Relaxed structures: Zr3Pt2PdZn3

In Zr3Pt2PdZn3, one Zn atom in 9 was replaced by Al or Hg. All runs used one cell of 27 atoms, in which the atoms and the lattice relaxed.

Zr3Pt2PdZn3 (P31m), relaxed in PBEsol:
{"group": "P31m", "cell": {"a": 7.205, "c": 3.386}, "sites": [["Pd", "1a", 0, 0, 0.9998], ["Pt", "2b", "1/3", "2/3", 0.4998], ["Zn", "3c", 0, 0.7311, 0.4998], ["Zr", "3c", 0, 0.3974, 0.0004]]}

Zr3Pt2PdZn3 (P31m), relaxed in HSE06:
{"group": "P31m", "cell": {"a": 7.209, "c": 3.481}, "sites": [["Pd", "1a", 0, 0, 0.0001], ["Pt", "2b", "1/3", "2/3", 0.5001], ["Zn", "3c", 0, 0.2638, 0.5001], ["Zr", "3c", 0, 0.5948, 0.9998]]}

Zr3Pt2PdZn3 (P31m), relaxed in HSE03:
{"group": "P31m", "cell": {"a": 7.211, "c": 3.486}, "sites": [["Pd", "1a", 0, 0, 0.9999], ["Pt", "2b", "1/3", "2/3", 0.5], ["Zn", "3c", 0, 0.7362, 0.4999], ["Zr", "3c", 0, 0.4048, 0.0002]]}

Al substituting for Zn in Zr3Pt2PdZn3 (P31m), 1 in 9, relaxed in r2SCAN:
27
Lattice="7.1811 0.0193 3.5141 -3.5734 6.1893 3.5132 -3.6073 -6.2094 3.5141" pbc="T T T"
Zn -0.958 -1.599 1.744
Zn 1.863 0.03 1.744
Al -0.899 1.557 1.773
Zr -2.145 -3.683 3.488
Zr 1.429 -2.476 3.504
Zr -2.923 -0.044 3.536
Pd -0.009 0.016 3.548
Zr 4.262 0.016 3.488
Zr 1.499 2.51 3.536
Zr -2.145 3.715 3.529
Zn 2.625 -4.547 5.231
Pt -0.012 -4.127 5.244
Pt 3.58 -2.053 5.244
Pt -3.609 -2.132 5.3
Zn -0.967 -1.638 5.279
Zn -5.277 -0.023 5.278
Zn 1.902 0.018 5.279
Zn -0.945 1.636 5.297
Pt -3.588 2.064 5.268
Pt 3.651 2.06 5.3
Pt 0.006 4.14 5.268
Zn 2.658 4.559 5.278
Pd 3.553 -6.153 6.992
Zr 1.445 -2.503 7.017
Zr -2.886 -0.014 7.026
Pd 0.012 -0.021 7.033
Zr 1.456 2.493 7.026

Al substituting for Zn in Zr3Pt2PdZn3 (P31m), 1 in 9, relaxed in PBEsol:
27
Lattice="7.1712 0.0173 3.4427 -3.5707 6.1846 3.4428 -3.6006 -6.2018 3.4427" pbc="T T T"
Zn -0.958 -1.603 1.704
Zn 1.867 0.028 1.704
Al -0.9 1.559 1.74
Zr -2.152 -3.697 3.412
Zr 1.412 -2.446 3.435
Zr 4.278 0.015 3.412
Zr -2.885 -0.049 3.472
Pd -0.007 0.012 3.507
Zr 1.485 2.474 3.472
Zr -2.16 3.742 3.451
Zn 2.606 -4.513 5.115
Pt -0.015 -4.126 5.135
Pt 3.581 -2.05 5.135
Pt -3.603 -2.131 5.201
Zn -0.979 -1.666 5.187
Zn -5.238 -0.019 5.163
Zn 1.932 0.015 5.187
Zn -0.962 1.666 5.196
Pt -3.585 2.07 5.156
Pt 3.647 2.054 5.201
Pt 0 4.14 5.156
Zn 2.636 4.527 5.163
Zr 1.432 -2.481 6.878
Zr -2.856 -0.008 6.883
Pd 0.01 -0.018 6.892
Zr 1.435 2.469 6.883
Pd -0.022 0.038 10.263

Al substituting for Zn in Zr3Pt2PdZn3 (P31m), 1 in 9, relaxed in HSE06:
27
Lattice="7.2066 0.0178 3.4982 -3.5869 6.2127 3.4962 -3.6187 -6.2322 3.4982" pbc="T T T"
Zn -0.97 -1.629 1.74
Zn 1.896 0.026 1.74
Al -0.919 1.592 1.771
Zr -2.155 -3.688 3.479
Zr 1.444 -2.501 3.485
Zr -2.96 -0.043 3.513
Pd -0.015 0.025 3.489
Zr 4.271 0.023 3.479
Zr 1.518 2.542 3.513
Zr -2.145 3.715 3.519
Zn 2.641 -4.574 5.217
Pt -0.007 -4.14 5.21
Pt 3.589 -2.064 5.21
Zn -0.962 -1.636 5.233
Zn 1.898 0.016 5.233
Pt -3.622 -2.134 5.276
Zn -5.308 -0.025 5.272
Zn -0.943 1.633 5.258
Pt -3.601 2.062 5.251
Pt 3.659 2.07 5.276
Pt 0.014 4.15 5.251
Zn 2.675 4.585 5.272
Pd 3.561 -6.168 7.006
Zr 1.458 -2.526 6.982
Zr -2.904 -0.022 6.995
Pd 0.016 -0.027 6.997
Zr 1.471 2.504 6.995

Al substituting for Zn in Zr3Pt2PdZn3 (P31m), 1 in 9, relaxed in HSE03:
27
Lattice="7.2066 0.0171 3.5045 -3.5875 6.2137 3.5025 -3.6182 -6.2326 3.5045" pbc="T T T"
Zn -0.969 -1.629 1.743
Zn 1.895 0.025 1.743
Al -0.919 1.592 1.772
Zr -2.156 -3.691 3.485
Zr 1.443 -2.5 3.492
Zr -2.956 -0.041 3.519
Pd -0.015 0.026 3.496
Zr 4.274 0.022 3.485
Zr 1.514 2.539 3.519
Zr -2.145 3.715 3.525
Zn 2.642 -4.575 5.227
Pt -0.007 -4.14 5.222
Pt 3.589 -2.064 5.222
Zn -0.963 -1.635 5.244
Zn 1.897 0.016 5.244
Pt -3.622 -2.134 5.284
Zn -5.308 -0.025 5.28
Zn -0.943 1.633 5.269
Pt -3.601 2.063 5.26
Pt 3.659 2.07 5.284
Pt 0.014 4.151 5.26
Zn 2.675 4.585 5.28
Pd 3.563 -6.171 7.017
Zr 1.457 -2.523 6.994
Zr -2.904 -0.021 7.007
Pd 0.015 -0.026 7.01
Zr 1.47 2.504 7.007

Hg substituting for Zn in Zr3Pt2PdZn3 (P31m), 1 in 9, relaxed in r2SCAN:
27
Lattice="7.2459 -0.0078 3.4574 -3.6323 6.2914 3.4631 -3.6162 -6.279 3.4574" pbc="T T T"
Zn -0.904 -1.598 1.714
Zn 1.836 -0.016 1.714
Hg -0.917 1.587 1.702
Zr -2.069 -3.743 3.45
Zr 4.276 -0.08 3.45
Zr -2.196 3.803 3.414
Zr 1.484 -2.571 3.466
Zr -2.837 -0.008 3.482
Zr 1.426 2.452 3.482
Pd 0.072 -0.125 3.662
Zn -5.264 0.056 5.086
Pt -3.617 2.146 5.11
Pt -0.05 4.205 5.11
Zn 2.584 4.587 5.086
Zn 2.641 -4.574 5.21
Pt -3.604 -2.025 5.188
Zn -0.985 1.706 5.184
Pt 3.555 2.109 5.188
Pt -0.01 -4.216 5.273
Pt 3.656 -2.099 5.273
Zn -0.99 -1.724 5.317
Zn 1.988 -0.004 5.317
Zr 1.42 -2.46 6.928
Zr -2.937 0.078 6.915
Pd -0.04 0.069 6.925
Zr 1.401 2.583 6.915
Pd 0.048 -0.083 10.165

Hg substituting for Zn in Zr3Pt2PdZn3 (P31m), 1 in 9, relaxed in PBEsol:
27
Lattice="7.2414 -0.0072 3.3773 -3.63 6.2873 3.384 -3.6145 -6.2748 3.3773" pbc="T T T"
Zn -0.903 -1.604 1.672
Zn 1.84 -0.02 1.672
Hg -0.92 1.593 1.654
Zr -2.208 3.825 3.329
Zr -2.08 -3.772 3.367
Zr 1.463 -2.535 3.39
Zr 4.306 -0.084 3.367
Zr -2.793 -0.011 3.409
Zr 1.406 2.414 3.409
Pd 0.066 -0.115 3.613
Zn -5.226 0.055 4.955
Pt -3.615 2.15 4.983
Pt -0.055 4.206 4.983
Zn 2.565 4.553 4.955
Zn 2.62 -4.538 5.087
Pt -3.604 -2.034 5.07
Zn -1.003 1.738 5.075
Pt 3.564 2.104 5.07
Pt -0.019 -4.217 5.158
Pt 3.662 -2.092 5.158
Zn -1.009 -1.753 5.21
Zn 2.022 -0.003 5.21
Zr 1.406 -2.436 6.767
Zr -2.909 0.086 6.757
Pd -0.04 0.069 6.765
Zr 1.38 2.562 6.757
Pd 0.043 -0.075 9.893

Hg substituting for Zn in Zr3Pt2PdZn3 (P31m), 1 in 9, relaxed in HSE06:
27
Lattice="7.2701 0.0038 3.4448 -3.6375 6.3004 3.4573 -3.6384 -6.2942 3.4448" pbc="T T T"
Zn -0.914 -1.603 1.705
Zn 1.845 -0.009 1.705
Hg -0.917 1.588 1.695
Zr -2.049 -3.738 3.446
Zr 1.503 -2.603 3.446
Zr 4.262 -0.095 3.446
Zr -2.195 3.801 3.39
Zr -2.842 -0.013 3.474
Zr 1.432 2.455 3.474
Pd 0.081 -0.14 3.647
Zn -5.285 0.058 5.068
Zn -0.985 1.706 5.148
Pt -3.625 2.15 5.062
Pt -0.05 4.214 5.062
Zn 2.592 4.606 5.068
Zn 2.643 -4.578 5.214
Pt -3.62 -2.037 5.17
Pt 3.574 2.117 5.17
Pt -0.015 -4.222 5.289
Pt 3.664 -2.098 5.289
Zn -1.001 -1.718 5.312
Zn 1.988 0.008 5.312
Zr 1.421 -2.461 6.913
Zr -2.971 0.105 6.893
Pd -0.052 0.09 6.908
Zr 1.394 2.626 6.893
Pd 0.05 -0.086 10.137

Hg substituting for Zn in Zr3Pt2PdZn3 (P31m), 1 in 9, relaxed in HSE03:
27
Lattice="7.2694 -0.0015 3.4528 -3.64 6.3047 3.4616 -3.6334 -6.2962 3.4528" pbc="T T T"
Zn -0.916 -1.608 1.71
Zn 1.85 -0.011 1.71
Hg -0.921 1.596 1.7
Zr -2.195 3.802 3.404
Zr -2.059 -3.743 3.451
Zr 1.499 -2.596 3.458
Zr 4.271 -0.088 3.451
Zr -2.851 -0.011 3.478
Zr 1.435 2.464 3.478
Pd 0.076 -0.131 3.642
Zn -5.288 0.056 5.085
Pt -3.626 2.149 5.086
Pt -0.048 4.215 5.086
Zn 2.596 4.607 5.085
Zn 2.649 -4.588 5.22
Pt -3.617 -2.034 5.181
Zn -0.984 1.704 5.163
Pt 3.57 2.116 5.181
Pt -0.012 -4.223 5.286
Pt 3.663 -2.102 5.286
Zn -0.994 -1.717 5.311
Zn 1.984 0.002 5.311
Zr 1.427 -2.471 6.925
Zr -2.964 0.093 6.907
Pd -0.046 0.079 6.921
Zr 1.402 2.613 6.907
Pd 0.05 -0.086 10.17
